Relaxed structures: TaNb2P3

Films of TaNb2P3 with (11-20) faces were cut to different thicknesses. Each has the bulk's composition, and bare surfaces. The in-plane lattice was held at the bulk's, and all atoms relaxed.

The (11-20) surface of TaNb2P3 (P-6m2), 5.0 Å film, relaxed in PBE:
18
Lattice="10.0188 0 0 0 5.762 0 0 0 16.327" pbc="T T F"
P 1.686 1.013 6.313
P 8.333 1.013 6.313
P 5.009 0.964 6.363
Nb 3.342 4.919 6.844
Nb 6.677 4.919 6.844
Ta 0 5.013 6.813
Ta 0 1.726 8.164
Nb 3.328 1.718 8.164
Nb 6.691 1.718 8.164
P 5.009 3.649 8.164
P 1.617 3.682 8.164
P 8.401 3.682 8.164
Nb 3.342 4.919 9.483
Nb 6.677 4.919 9.483
Ta 0 5.013 9.514
P 1.686 1.013 10.014
P 5.009 0.964 9.964
P 8.333 1.013 10.014

The (11-20) surface of TaNb2P3 (P-6m2), 6.7 Å film, relaxed in PBE:
24
Lattice="10.0188 0 0 0 5.762 0 0 0 17.9906" pbc="T T F"
P 1.687 0.939 6.462
P 5.009 0.9 6.465
P 8.331 0.939 6.462
Nb 3.33 4.882 6.695
Nb 6.689 4.882 6.695
Ta 0 4.945 6.812
Ta 0 1.887 8.138
Nb 3.354 1.888 8.137
Nb 6.665 1.888 8.137
P 1.69 3.802 8.19
P 5.009 3.818 8.178
P 8.329 3.802 8.19
P 1.69 0.921 9.8
P 5.009 0.937 9.813
P 8.329 0.921 9.8
Ta 0 4.768 9.852
Nb 3.354 4.769 9.853
Nb 6.665 4.769 9.853
Ta 0 2.064 11.178
Nb 3.33 2.001 11.296
Nb 6.689 2.001 11.296
P 1.687 3.82 11.529
P 5.009 3.781 11.525
P 8.331 3.82 11.529

The (11-20) surface of TaNb2P3 (P-6m2), 8.3 Å film, relaxed in PBE:
30
Lattice="10.0188 0 0 0 5.762 0 0 0 19.6541" pbc="T T F"
P 5.009 0.887 6.494
P 1.692 0.951 6.469
P 8.326 0.951 6.469
Nb 3.322 4.877 6.675
Nb 6.697 4.877 6.675
Ta 0 4.957 6.781
Ta 0 1.875 8.159
Nb 3.346 1.89 8.155
Nb 6.673 1.89 8.155
P 1.677 3.799 8.184
P 5.009 3.815 8.171
P 8.341 3.799 8.184
P 1.681 0.961 9.827
P 5.009 0.964 9.827
P 8.338 0.961 9.827
Ta 0 4.809 9.827
Nb 3.349 4.798 9.827
Nb 6.67 4.798 9.827
Ta 0 1.875 11.495
Nb 3.346 1.89 11.499
Nb 6.673 1.89 11.499
P 1.677 3.799 11.47
P 5.009 3.815 11.483
P 8.341 3.799 11.47
Ta 0 4.957 12.873
Nb 3.322 4.877 12.98
Nb 6.697 4.877 12.98
P 5.009 0.887 13.161
P 1.692 0.951 13.185
P 8.326 0.951 13.185

The (11-20) surface of TaNb2P3 (P-6m2), 10.0 Å film, relaxed in PBE:
36
Lattice="10.0188 0 0 0 5.762 0 0 0 21.3176" pbc="T T F"
P 1.69 0.947 6.476
P 5.009 0.886 6.491
P 8.329 0.947 6.476
Nb 3.32 4.875 6.668
Nb 6.699 4.875 6.668
Ta 0 4.947 6.764
Nb 3.345 1.891 8.149
Nb 6.674 1.891 8.149
Ta 0 1.876 8.155
P 1.675 3.802 8.189
P 5.009 3.816 8.174
P 8.343 3.802 8.189
P 1.676 0.961 9.834
P 5.009 0.963 9.83
P 8.342 0.961 9.834
Ta 0 4.81 9.836
Nb 3.343 4.803 9.833
Nb 6.676 4.803 9.833
Ta 0 1.929 11.482
Nb 3.343 1.922 11.484
Nb 6.676 1.922 11.484
P 1.676 3.842 11.484
P 5.009 3.844 11.488
P 8.342 3.842 11.484
P 1.675 0.921 13.129
P 5.009 0.935 13.144
P 8.343 0.921 13.129
Ta 0 4.757 13.163
Nb 3.345 4.772 13.169
Nb 6.674 4.772 13.169
Nb 3.32 1.994 14.649
Nb 6.699 1.994 14.649
Ta 0 2.066 14.554
P 1.69 3.828 14.841
P 5.009 3.767 14.827
P 8.329 3.828 14.841
